Tetragonal Cr2Ru3Sn from first principles

This crystal was built from Cr2Ru3Al (P4/mmm) by replacing Al by Sn.

Structure relaxed by PBEsol in the program VASP. Also run on that structure: r2SCAN (GPAW).

Computing times, on virtual CPUs of a shared Intel Xeon server
Method | k-points | One run
PBEsol (VASP) | 13×13×4 | not given
r2SCAN (GPAW) | 13×13×4 | 6.1 min on 8 CPUs
PBEsol+DMFT (w2dynamics) | 16×16×6 | not given
One run is the wall time to compute the 6-atom cell from scratch, at fixed geometry with those k-points, plus any analysis of its bands, orbitals and charges, which differs between methods. DMFT's k-points and times are for primitive cells, which can have fewer atoms, and one run covers its bands and all the iterations of its loop.

A machine-learned potential finds that this structure, once disturbed, distorts and gains at least 41 meV per atom. PBEsol: This metal's shear constants change too much with the k-mesh or smearing to give. The anisotropy is the energy with the spins across an axis, as a mean over such directions, less that with them along it. Here that axis is the crystal's main axis of symmetry. It is the spin-orbit part alone, with no dipolar or shape energy, for a perfectly ordered crystal at 0 K, from the magnetic force theorem on a finer k-mesh than the one listed (in the first method, 22×22×7). In tests on 17 metals, PBEsol gave the measured sign for 16, but came within a factor of two for only 10. Bulk Cr2Ru3Sn was computed with parallel spins. At its relaxed geometry under PBEsol, the lower of two antiparallel starts ends within 15 meV per magnetic atom, so the true order is left open.

The crystal is tetragonal (P4/mmm). Its primitive cell in POSCAR format:
Cr2Ru3Sn
1.0
2.8837 0 0
0 2.8837 0
0 0 10.0457
Sn Cr Ru
1 2 3
Direct
0 0 0.5
0 0 0.1569
0 0 0.8431
0.5 0.5 0
0.5 0.5 0.3038
0.5 0.5 0.6962

Method | Formation energy (eV/atom) | Spin moment per atom (μB) | Volume per atom (Å³) | Magnetocrystalline anisotropy (positive for an easy axis), in meV/atom
PBEsol | 0.154 | 0.51 | 13.92 | 0.056
r2SCAN | n/a | 0.66 | n/a | n/a

It has no band gap in PBEsol, and the states at the Fermi level are mainly Cr d and Ru d. WC in the program GPAW disagrees on the spin moment per atom, giving 0.32 μB. The machine-learned potential SevenNet-0 has no result, as it relaxes the crystal to another structure. Dynamical mean-field theory (PBEsol+DMFT in w2dynamics; U = 4.5 eV and J = 0.7 eV on Cr d; U = 4.7 eV and J = 0.62 eV on Ru d) describes the paramagnet at 600 K. Such results depend on U and J. The paramagnet is a metal whose quasiparticles are damped, so its mass enhancement is rough. It has a mass enhancement of 1.8 and unscreened d moments of up to 1.1 μB.

At 0 K, PBEsol finds no imaginary vibration at the zone centre. In PBEsol it is unstable against its elements.